Relaxed structures: HgZn3S3Se

One point defect at a time was put into HgZn3S3Se: S-on-Se antisite; Se interstitial. The perfect cell has 32 atoms. Its lattice was held, and the atoms relaxed.

A neutral S-on-Se antisite in HgZn3S3Se (P3m1), 32-atom cell, relaxed in PBEsol (VASP):
{"group": "P3m1", "cell": {"a": 7.825, "c": 12.968}, "sites": [["Hg", "1b", "1/3", "2/3", 0.5005], ["Hg", "3d", 0.332, 0.166, 0.5062], ["S", "1a", 0, 0, 0.4202], ["S", "1a", 0, 0, 0.9412], ["S", "1b", "1/3", "2/3", 0.1869], ["S", "1b", "1/3", "2/3", 0.6954], ["S", "3d", 0.3315, 0.1658, 0.6998], ["S", "3d", 0.3318, 0.1659, 0.1848], ["S", "3d", 0.5015, 0.0029, 0.4195], ["Se", "3d", 0.5002, 0.0004, 0.9404], ["Zn", "1a", 0, 0, 0.2418], ["Zn", "1a", 0, 0, 0.7596], ["Zn", "1b", "1/3", "2/3", 0.0081], ["Zn", "3d", 0.0017, 0.5008, 0.752], ["Zn", "3d", 0.3235, 0.1618, 0.0055], ["Zn", "3d", 0.5005, 0.001, 0.2406]]}

A neutral Se interstitial in HgZn3S3Se (P3m1), 32-atom cell, relaxed in PBEsol (VASP):
33
Lattice="6.7767 0 -3.9125 -6.7767 0 -3.9125 0 12.9678 0" pbc="T T T"
Zn 0.025 3.21 -7.789
S 0.178 5.52 -7.638
Zn 1.172 0.113 -5.885
S 1.162 2.406 -5.877
S 1.177 8.995 -5.915
Zn 3.331 9.813 -5.876
Zn 3.408 3.048 -5.785
S 3.729 5.325 -5.482
Hg 1.552 6.523 -5.544
Se -1.521 7.56 -4.266
S -0.125 5.298 -4.114
S -2.433 9.65 -4.05
Zn -2.251 0.031 -3.962
S 4.501 9.111 -3.962
Zn 0.042 9.749 -3.978
Se 0.034 12.206 -3.952
Zn 4.615 0.065 -3.929
S -2.273 2.353 -3.911
S 4.622 2.352 -3.895
Zn 0.004 3.019 -3.924
Hg -3.271 5.491 -3.922
Se -6.709 12.139 -3.906
Hg 4.911 6.792 -3.043
S 3.053 5.241 -2.322
Zn 3.214 9.889 -2.161
Hg 0.628 6.426 -2.059
Zn 1.061 0.134 -1.969
Zn 3.386 2.951 -2.013
S 1.067 8.971 -2.018
Se 3.33 12.304 -2.037
S 1.082 2.424 -1.928
Se -3.353 12.24 -1.95
Zn 0.016 9.71 -0.051
